Relaxed structures: LaGeN2F

A uniaxial stress strained LaGeN2F along [100]. Positive strain is tensile. The atoms and the rest of the lattice relaxed, so that the only stress is the imposed one.

LaGeN2F (Cmcm), relaxed in HSE06 (our DFT code):
{"group": "Cmcm", "cell": {"a": 3.71, "b": 10.999, "c": 7.745}, "sites": [["F", "4c", 0, 0.4, 0.25], ["Ge", "4a", 0, 0, 0], ["La", "4c", 0, 0.2622, 0.75], ["N", "8f", 0, 0.1474, 0.0556]]}

LaGeN2F (Cmcm), relaxed in PBEsol+D3 (SIESTA):
{"group": "Cmcm", "cell": {"a": 3.648, "b": 10.894, "c": 7.606}, "sites": [["F", "4c", 0, 0.4132, 0.25], ["Ge", "4a", 0, 0, 0], ["La", "4c", 0, 0.2609, 0.75], ["N", "8f", 0, 0.1521, 0.0537]]}

LaGeN2F (Cmcm), -0.8% uniaxial strain along [100], relaxed in HSE06 (our DFT code):
{"group": "Cmcm", "cell": {"a": 3.68, "b": 11.009, "c": 7.76}, "sites": [["F", "4c", 0, 0.401, 0.25], ["Ge", "4a", 0, 0, 0], ["La", "4c", 0, 0.2621, 0.75], ["N", "8f", 0, 0.1472, 0.0558]]}

LaGeN2F (Cmcm), -0.8% uniaxial strain along [100], relaxed in PBEsol (our DFT code):
{"group": "Cmcm", "cell": {"a": 3.638, "b": 10.909, "c": 7.666}, "sites": [["F", "4c", 0, 0.4095, 0.25], ["Ge", "4a", 0, 0, 0], ["La", "4c", 0, 0.2612, 0.75], ["N", "8f", 0, 0.1501, 0.0548]]}

LaGeN2F (Cmcm), -0.8% uniaxial strain along [100], relaxed in r2SCAN (our DFT code):
{"group": "Cmcm", "cell": {"a": 3.688, "b": 11.007, "c": 7.808}, "sites": [["F", "4c", 0, 0.3984, 0.25], ["Ge", "4a", 0, 0, 0], ["La", "4c", 0, 0.2619, 0.75], ["N", "8f", 0, 0.1476, 0.0556]]}

LaGeN2F (Cmcm), -0.8% uniaxial strain along [100], relaxed in PBEsol+D3 (SIESTA):
{"group": "Cmcm", "cell": {"a": 3.619, "b": 10.912, "c": 7.614}, "sites": [["F", "4c", 0, 0.4142, 0.25], ["Ge", "4a", 0, 0, 0], ["La", "4c", 0, 0.2606, 0.75], ["N", "8f", 0, 0.1519, 0.0535]]}

LaGeN2F (Cmcm), -1.6% uniaxial strain along [100], relaxed in HSE06 (our DFT code):
{"group": "Cmcm", "cell": {"a": 3.651, "b": 11.017, "c": 7.775}, "sites": [["F", "4c", 0, 0.402, 0.25], ["Ge", "4a", 0, 0, 0], ["La", "4c", 0, 0.262, 0.75], ["N", "8f", 0, 0.147, 0.0559]]}

LaGeN2F (Cmcm), -1.6% uniaxial strain along [100], relaxed in PBEsol (our DFT code):
{"group": "Cmcm", "cell": {"a": 3.609, "b": 10.924, "c": 7.679}, "sites": [["F", "4c", 0, 0.4104, 0.25], ["Ge", "4a", 0, 0, 0], ["La", "4c", 0, 0.2609, 0.75], ["N", "8f", 0, 0.1498, 0.0548]]}

LaGeN2F (Cmcm), -1.6% uniaxial strain along [100], relaxed in r2SCAN (our DFT code):
{"group": "Cmcm", "cell": {"a": 3.659, "b": 11.015, "c": 7.822}, "sites": [["F", "4c", 0, 0.3997, 0.25], ["Ge", "4a", 0, 0, 0], ["La", "4c", 0, 0.2618, 0.75], ["N", "8f", 0, 0.1474, 0.0556]]}

LaGeN2F (Cmcm), -1.6% uniaxial strain along [100], relaxed in PBEsol+D3 (SIESTA):
{"group": "Cmcm", "cell": {"a": 3.59, "b": 10.928, "c": 7.625}, "sites": [["F", "4c", 0, 0.4151, 0.25], ["Ge", "4a", 0, 0, 0], ["La", "4c", 0, 0.2603, 0.75], ["N", "8f", 0, 0.1516, 0.0534]]}

LaGeN2F (Cmcm), -2.4% uniaxial strain along [100], relaxed in HSE06 (our DFT code):
{"group": "Cmcm", "cell": {"a": 3.621, "b": 11.028, "c": 7.79}, "sites": [["F", "4c", 0, 0.403, 0.25], ["Ge", "4a", 0, 0, 0], ["La", "4c", 0, 0.2619, 0.75], ["N", "8f", 0, 0.1468, 0.0559]]}

LaGeN2F (Cmcm), -2.4% uniaxial strain along [100], relaxed in PBEsol (our DFT code):
{"group": "Cmcm", "cell": {"a": 3.579, "b": 10.94, "c": 7.69}, "sites": [["F", "4c", 0, 0.4114, 0.25], ["Ge", "4a", 0, 0, 0], ["La", "4c", 0, 0.2607, 0.75], ["N", "8f", 0, 0.1496, 0.0547]]}

LaGeN2F (Cmcm), -2.4% uniaxial strain along [100], relaxed in r2SCAN (our DFT code):
{"group": "Cmcm", "cell": {"a": 3.629, "b": 11.025, "c": 7.835}, "sites": [["F", "4c", 0, 0.4009, 0.25], ["Ge", "4a", 0, 0, 0], ["La", "4c", 0, 0.2617, 0.75], ["N", "8f", 0, 0.1472, 0.0557]]}

LaGeN2F (Cmcm), -2.4% uniaxial strain along [100], relaxed in PBEsol+D3 (SIESTA):
{"group": "Cmcm", "cell": {"a": 3.561, "b": 10.949, "c": 7.631}, "sites": [["F", "4c", 0, 0.4163, 0.25], ["Ge", "4a", 0, 0, 0], ["La", "4c", 0, 0.26, 0.75], ["N", "8f", 0, 0.1514, 0.0531]]}

LaGeN2F (Cmcm), -2.4% uniaxial strain along [100], other dimensions held, relaxed in HSE06 (our DFT code):
{"group": "Cmcm", "cell": {"a": 3.621, "b": 10.998, "c": 7.744}, "sites": [["F", "4c", 0, 0.4063, 0.25], ["Ge", "4a", 0, 0, 0], ["La", "4c", 0, 0.2618, 0.75], ["N", "8f", 0, 0.1473, 0.0555]]}

LaGeN2F (Cmcm), -2.4% uniaxial strain along [100], other dimensions held, relaxed in PBEsol (our DFT code):
{"group": "Cmcm", "cell": {"a": 3.579, "b": 10.894, "c": 7.651}, "sites": [["F", "4c", 0, 0.4155, 0.25], ["Ge", "4a", 0, 0, 0], ["La", "4c", 0, 0.2609, 0.75], ["N", "8f", 0, 0.1503, 0.0542]]}

LaGeN2F (Cmcm), -2.4% uniaxial strain along [100], other dimensions held, relaxed in r2SCAN (our DFT code):
{"group": "Cmcm", "cell": {"a": 3.629, "b": 10.998, "c": 7.791}, "sites": [["F", "4c", 0, 0.4037, 0.25], ["Ge", "4a", 0, 0, 0], ["La", "4c", 0, 0.2615, 0.75], ["N", "8f", 0, 0.1477, 0.0553]]}

LaGeN2F (Cmcm), -2.4% uniaxial strain along [100], other dimensions held, relaxed in PBEsol+D3 (SIESTA):
{"group": "Cmcm", "cell": {"a": 3.561, "b": 10.894, "c": 7.604}, "sites": [["F", "4c", 0, 0.4195, 0.25], ["Ge", "4a", 0, 0, 0], ["La", "4c", 0, 0.2602, 0.75], ["N", "8f", 0, 0.152, 0.0529]]}
